Relaxed structures: Mo3B2

In Mo3B2, one Mo atom in 18 (12-fold site) was replaced by Cr or Nb. All runs used one cell of 30 atoms, in which the atoms and the lattice relaxed.

Mo3B2 (P4/mbm), relaxed in BEEF-vdW (VASP):
{"group": "P4/mbm", "cell": {"a": 6.039, "c": 3.156}, "sites": [["B", "4g", 0.1127, 0.3873, 0], ["Mo", "2a", 0, 0, 0], ["Mo", "4h", 0.1727, 0.6727, 0.5]]}

Cr substituting for Mo (12-fold site) in Mo3B2 (P4/mbm), 1 in 18, relaxed in r2SCAN (our DFT code):
{"group": "P4/m", "cell": {"a": 5.98, "c": 9.413}, "sites": [["B", "4j", 0.1106, 0.3834, 0], ["B", "8l", 0.1127, 0.3885, 0.3323], ["Cr", "1a", 0, 0, 0], ["Mo", "1c", 0.5, 0.5, 0], ["Mo", "2g", 0, 0, 0.3325], ["Mo", "2h", 0.5, 0.5, 0.3318], ["Mo", "4k", 0.1731, 0.6734, 0.5], ["Mo", "8l", 0.1718, 0.6766, 0.1644]]}

Cr substituting for Mo (12-fold site) in Mo3B2 (P4/mbm), 1 in 18, relaxed in PBEsol (our DFT code):
{"group": "P4/m", "cell": {"a": 5.954, "c": 9.356}, "sites": [["B", "4j", 0.1114, 0.3819, 0], ["B", "8l", 0.1136, 0.3876, 0.3322], ["Cr", "1a", 0, 0, 0], ["Mo", "1c", 0.5, 0.5, 0], ["Mo", "2g", 0, 0, 0.3322], ["Mo", "2h", 0.5, 0.5, 0.332], ["Mo", "4k", 0.1728, 0.6732, 0.5], ["Mo", "8l", 0.1716, 0.676, 0.1645]]}

Cr substituting for Mo (12-fold site) in Mo3B2 (P4/mbm), 1 in 18, relaxed in BEEF-vdW (VASP):
{"group": "P4/m", "cell": {"a": 6.006, "c": 9.454}, "sites": [["B", "4j", 0.1108, 0.383, 0], ["B", "8l", 0.1128, 0.3884, 0.3322], ["Cr", "1a", 0, 0, 0], ["Mo", "1c", 0.5, 0.5, 0], ["Mo", "2g", 0, 0, 0.3324], ["Mo", "2h", 0.5, 0.5, 0.3318], ["Mo", "4k", 0.1729, 0.6732, 0.5], ["Mo", "8l", 0.1716, 0.6762, 0.1644]]}

Cr substituting for Mo (12-fold site) in Mo3B2 (P4/mbm), 1 in 18, relaxed in r2SCAN+rVV10 (our DFT code):
{"group": "P4/m", "cell": {"a": 5.971, "c": 9.395}, "sites": [["B", "4j", 0.1107, 0.3831, 0], ["B", "8l", 0.1128, 0.3884, 0.3323], ["Cr", "1a", 0, 0, 0], ["Mo", "1c", 0.5, 0.5, 0], ["Mo", "2g", 0, 0, 0.3324], ["Mo", "2h", 0.5, 0.5, 0.3319], ["Mo", "4k", 0.1731, 0.6734, 0.5], ["Mo", "8l", 0.1719, 0.6766, 0.1644]]}

Nb substituting for Mo (12-fold site) in Mo3B2 (P4/mbm), 1 in 18, relaxed in r2SCAN (our DFT code):
{"group": "P4/m", "cell": {"a": 6.025, "c": 9.448}, "sites": [["B", "4j", 0.1142, 0.3915, 0], ["B", "8l", 0.112, 0.3869, 0.3337], ["Mo", "1c", 0.5, 0.5, 0], ["Mo", "2g", 0, 0, 0.3354], ["Mo", "2h", 0.5, 0.5, 0.3336], ["Mo", "4k", 0.1739, 0.6728, 0.5], ["Mo", "8l", 0.1735, 0.6729, 0.1672], ["Nb", "1a", 0, 0, 0]]}

Nb substituting for Mo (12-fold site) in Mo3B2 (P4/mbm), 1 in 18, relaxed in PBEsol (our DFT code):
{"group": "P4/m", "cell": {"a": 5.997, "c": 9.391}, "sites": [["B", "4j", 0.1151, 0.3908, 0], ["B", "8l", 0.113, 0.386, 0.3337], ["Mo", "1c", 0.5, 0.5, 0], ["Mo", "2g", 0, 0, 0.3354], ["Mo", "2h", 0.5, 0.5, 0.3334], ["Mo", "4k", 0.1736, 0.6724, 0.5], ["Mo", "8l", 0.1731, 0.6727, 0.1672], ["Nb", "1a", 0, 0, 0]]}

Nb substituting for Mo (12-fold site) in Mo3B2 (P4/mbm), 1 in 18, relaxed in BEEF-vdW (VASP):
{"group": "P4/m", "cell": {"a": 6.05, "c": 9.489}, "sites": [["B", "4j", 0.1143, 0.3911, 0], ["B", "8l", 0.1123, 0.3868, 0.3337], ["Mo", "1c", 0.5, 0.5, 0], ["Mo", "2g", 0, 0, 0.3353], ["Mo", "2h", 0.5, 0.5, 0.3336], ["Mo", "4k", 0.1736, 0.6725, 0.5], ["Mo", "8l", 0.1732, 0.6728, 0.1672], ["Nb", "1a", 0, 0, 0]]}

Nb substituting for Mo (12-fold site) in Mo3B2 (P4/mbm), 1 in 18, relaxed in r2SCAN+rVV10 (our DFT code):
{"group": "P4/m", "cell": {"a": 6.016, "c": 9.429}, "sites": [["B", "4j", 0.1143, 0.3913, 0], ["B", "8l", 0.1122, 0.3868, 0.3337], ["Mo", "1c", 0.5, 0.5, 0], ["Mo", "2g", 0, 0, 0.3353], ["Mo", "2h", 0.5, 0.5, 0.3336], ["Mo", "4k", 0.174, 0.6729, 0.5], ["Mo", "8l", 0.1735, 0.6729, 0.1672], ["Nb", "1a", 0, 0, 0]]}
